Relaxed structures: TaWV2C4

In TaWV2C4, one W atom in 4 was replaced by Cr or Mo. All runs used one cell of 32 atoms, in which the atoms and the lattice relaxed.

TaWV2C4 (P2/m), relaxed in r2SCAN:
{"group": "P2/m", "cell": {"a": 5.229, "b": 3.044, "c": 5.264, "beta": 109.49}, "sites": [["C", "2m", 0.2601, 0, 0.7505], ["C", "2n", 0.2614, 0.5, 0.2558], ["Ta", "1a", 0, 0, 0], ["V", "1e", 0.5, 0.5, 0], ["V", "1g", 0.5, 0, 0.5], ["W", "1f", 0, 0.5, 0.5]]}

Cr substituting for W in TaWV2C4 (P2/m), 1 in 4, spin-polarized, relaxed in r2SCAN (doubtful):
{"group": "C2/m", "cell": {"a": 12.077, "b": 6.076, "c": 8.581, "beta": 90.12}, "sites": [["C", "4i", 0.0051, 0.5, 0.752], ["C", "4i", 0.0055, 0, 0.7482], ["C", "4i", 0.2464, 0, 0.7484], ["C", "4i", 0.2467, 0.5, 0.7456], ["C", "8j", 0.1221, 0.2485, 0.9963], ["C", "8j", 0.1255, 0.2485, 0.5051], ["Cr", "2c", 0, 0, 0.5], ["Ta", "8j", 0.1236, 0.2479, 0.2521], ["V", "2a", 0, 0, 0], ["V", "2b", 0, 0.5, 0], ["V", "4i", 0.2425, 0, 0.5019], ["V", "8j", 0.1263, 0.2511, 0.7509], ["W", "2d", 0, 0.5, 0.5], ["W", "4i", 0.2482, 0.5, 0.9989]]}

Cr substituting for W in TaWV2C4 (P2/m), 1 in 4, spin-polarized, relaxed in PBEsol:
{"group": "C2/m", "cell": {"a": 11.995, "b": 6.033, "c": 8.494, "beta": 90.23}, "sites": [["C", "4i", 0.0054, 0, 0.7482], ["C", "4i", 0.0058, 0.5, 0.7531], ["C", "4i", 0.2452, 0.5, 0.7447], ["C", "4i", 0.2459, 0, 0.7467], ["C", "8j", 0.1215, 0.2497, 0.9951], ["C", "8j", 0.1257, 0.2471, 0.5057], ["Cr", "2c", 0, 0, 0.5], ["Ta", "8j", 0.1238, 0.248, 0.2522], ["V", "2a", 0, 0, 0], ["V", "2b", 0, 0.5, 0], ["V", "4i", 0.2415, 0, 0.5022], ["V", "8j", 0.1249, 0.2456, 0.7492], ["W", "2d", 0, 0.5, 0.5], ["W", "4i", 0.2494, 0.5, 0.9995]]}

Mo substituting for W in TaWV2C4 (P2/m), 1 in 4, relaxed in r2SCAN:
{"group": "C2/m", "cell": {"a": 12.119, "b": 6.094, "c": 8.56, "beta": 90.37}, "sites": [["C", "4i", 0.0039, 0, 0.7546], ["C", "4i", 0.005, 0.5, 0.7527], ["C", "4i", 0.2456, 0.5, 0.7468], ["C", "4i", 0.2462, 0, 0.7473], ["C", "8j", 0.1225, 0.2513, 0.9955], ["C", "8j", 0.1285, 0.2543, 0.5051], ["Mo", "2c", 0, 0, 0.5], ["Ta", "8j", 0.1245, 0.2485, 0.2512], ["V", "2a", 0, 0, 0], ["V", "2b", 0, 0.5, 0], ["V", "4i", 0.2405, 0, 0.5038], ["V", "8j", 0.1244, 0.2436, 0.7491], ["W", "2d", 0, 0.5, 0.5], ["W", "4i", 0.2485, 0, 0.9987]]}

Mo substituting for W in TaWV2C4 (P2/m), 1 in 4, relaxed in PBEsol:
{"group": "C2/m", "cell": {"a": 12.041, "b": 6.056, "c": 8.513, "beta": 90.41}, "sites": [["C", "4i", 0.0045, 0, 0.7545], ["C", "4i", 0.0055, 0.5, 0.7532], ["C", "4i", 0.2449, 0.5, 0.7462], ["C", "4i", 0.2457, 0, 0.747], ["C", "8j", 0.1219, 0.2508, 0.9949], ["C", "8j", 0.1287, 0.2535, 0.5055], ["Mo", "2c", 0, 0, 0.5], ["Ta", "8j", 0.1246, 0.2489, 0.2509], ["V", "2a", 0, 0, 0], ["V", "2b", 0, 0.5, 0], ["V", "4i", 0.2431, 0, 0.5027], ["V", "8j", 0.1246, 0.2449, 0.7493], ["W", "2d", 0, 0.5, 0.5], ["W", "4i", 0.2493, 0, 0.9993]]}
